Relaxed structures: Ca2CuO3

A uniaxial stress strained Ca2CuO3 along [100]. Positive strain is tensile. The atoms and the rest of the lattice relaxed, so that the only stress is the imposed one.

Ca2CuO3 (Immm), relaxed in optB88-vdW (CP2K):
{"group": "Immm", "cell": {"a": 3.267, "b": 3.829, "c": 12.232}, "sites": [["Ca", "4i", 0, 0, 0.3507], ["Cu", "2a", 0, 0, 0], ["O", "2d", 0, 0.5, 0], ["O", "4i", 0, 0, 0.1615]]}

Ca2CuO3 (Immm), -1% uniaxial strain along [100], relaxed in r2SCAN (our DFT code):
{"group": "Immm", "cell": {"a": 3.215, "b": 3.787, "c": 12.117}, "sites": [["Ca", "4i", 0, 0, 0.3508], ["Cu", "2a", 0, 0, 0], ["O", "2d", 0, 0.5, 0], ["O", "4i", 0, 0, 0.1599]]}

Ca2CuO3 (Immm), -1% uniaxial strain along [100], relaxed in PBEsol (our DFT code):
{"group": "Immm", "cell": {"a": 3.2, "b": 3.779, "c": 12.022}, "sites": [["Ca", "4i", 0, 0, 0.3509], ["Cu", "2a", 0, 0, 0], ["O", "2d", 0, 0.5, 0], ["O", "4i", 0, 0, 0.1602]]}

Ca2CuO3 (Immm), -1% uniaxial strain along [100], relaxed in HSE06 (our DFT code):
{"group": "Immm", "cell": {"a": 3.223, "b": 3.801, "c": 12.122}, "sites": [["Ca", "4i", 0, 0, 0.3506], ["Cu", "2a", 0, 0, 0], ["O", "2d", 0, 0.5, 0], ["O", "4i", 0, 0, 0.1597]]}

Ca2CuO3 (Immm), -2% uniaxial strain along [100], relaxed in r2SCAN (our DFT code):
{"group": "Immm", "cell": {"a": 3.183, "b": 3.79, "c": 12.135}, "sites": [["Ca", "4i", 0, 0, 0.3508], ["Cu", "2a", 0, 0, 0], ["O", "2d", 0, 0.5, 0], ["O", "4i", 0, 0, 0.1598]]}

Ca2CuO3 (Immm), -2% uniaxial strain along [100], relaxed in PBEsol (our DFT code):
{"group": "Immm", "cell": {"a": 3.168, "b": 3.782, "c": 12.041}, "sites": [["Ca", "4i", 0, 0, 0.3509], ["Cu", "2a", 0, 0, 0], ["O", "2d", 0, 0.5, 0], ["O", "4i", 0, 0, 0.1601]]}

Ca2CuO3 (Immm), -2% uniaxial strain along [100], relaxed in HSE06 (our DFT code):
{"group": "Immm", "cell": {"a": 3.19, "b": 3.803, "c": 12.14}, "sites": [["Ca", "4i", 0, 0, 0.3506], ["Cu", "2a", 0, 0, 0], ["O", "2d", 0, 0.5, 0], ["O", "4i", 0, 0, 0.1595]]}

Ca2CuO3 (Immm), -3% uniaxial strain along [100], relaxed in r2SCAN (our DFT code):
{"group": "Immm", "cell": {"a": 3.15, "b": 3.794, "c": 12.152}, "sites": [["Ca", "4i", 0, 0, 0.3507], ["Cu", "2a", 0, 0, 0], ["O", "2d", 0, 0.5, 0], ["O", "4i", 0, 0, 0.1596]]}

Ca2CuO3 (Immm), -3% uniaxial strain along [100], relaxed in PBEsol (our DFT code):
{"group": "Immm", "cell": {"a": 3.135, "b": 3.785, "c": 12.059}, "sites": [["Ca", "4i", 0, 0, 0.3508], ["Cu", "2a", 0, 0, 0], ["O", "2d", 0, 0.5, 0], ["O", "4i", 0, 0, 0.1599]]}

Ca2CuO3 (Immm), -3% uniaxial strain along [100], relaxed in HSEsol (our DFT code):
{"group": "Immm", "cell": {"a": 3.118, "b": 3.77, "c": 12.036}, "sites": [["Ca", "4i", 0, 0, 0.3506], ["Cu", "2a", 0, 0, 0], ["O", "2d", 0, 0.5, 0], ["O", "4i", 0, 0, 0.1593]]}

Ca2CuO3 (Immm), -3% uniaxial strain along [100], relaxed in HSE06 (our DFT code):
{"group": "Immm", "cell": {"a": 3.158, "b": 3.806, "c": 12.157}, "sites": [["Ca", "4i", 0, 0, 0.3505], ["Cu", "2a", 0, 0, 0], ["O", "2d", 0, 0.5, 0], ["O", "4i", 0, 0, 0.1594]]}

Ca2CuO3 (Immm), -3% uniaxial strain along [100], relaxed in optB88-vdW (CP2K):
{"group": "Immm", "cell": {"a": 3.169, "b": 3.837, "c": 12.285}, "sites": [["Ca", "4i", 0, 0, 0.3505], ["Cu", "2a", 0, 0, 0], ["O", "2d", 0, 0.5, 0], ["O", "4i", 0, 0, 0.1611]]}

Ca2CuO3 (Immm), -3% uniaxial strain along [100], other dimensions held, relaxed in r2SCAN (our DFT code):
{"group": "Immm", "cell": {"a": 3.15, "b": 3.785, "c": 12.098}, "sites": [["Ca", "4i", 0, 0, 0.3507], ["Cu", "2a", 0, 0, 0], ["O", "2d", 0, 0.5, 0], ["O", "4i", 0, 0, 0.1599]]}

Ca2CuO3 (Immm), -3% uniaxial strain along [100], other dimensions held, relaxed in PBEsol (our DFT code):
{"group": "Immm", "cell": {"a": 3.135, "b": 3.776, "c": 12.003}, "sites": [["Ca", "4i", 0, 0, 0.3508], ["Cu", "2a", 0, 0, 0], ["O", "2d", 0, 0.5, 0], ["O", "4i", 0, 0, 0.1602]]}

Ca2CuO3 (Immm), -3% uniaxial strain along [100], other dimensions held, relaxed in HSE06 (our DFT code):
{"group": "Immm", "cell": {"a": 3.158, "b": 3.798, "c": 12.104}, "sites": [["Ca", "4i", 0, 0, 0.3505], ["Cu", "2a", 0, 0, 0], ["O", "2d", 0, 0.5, 0], ["O", "4i", 0, 0, 0.1596]]}
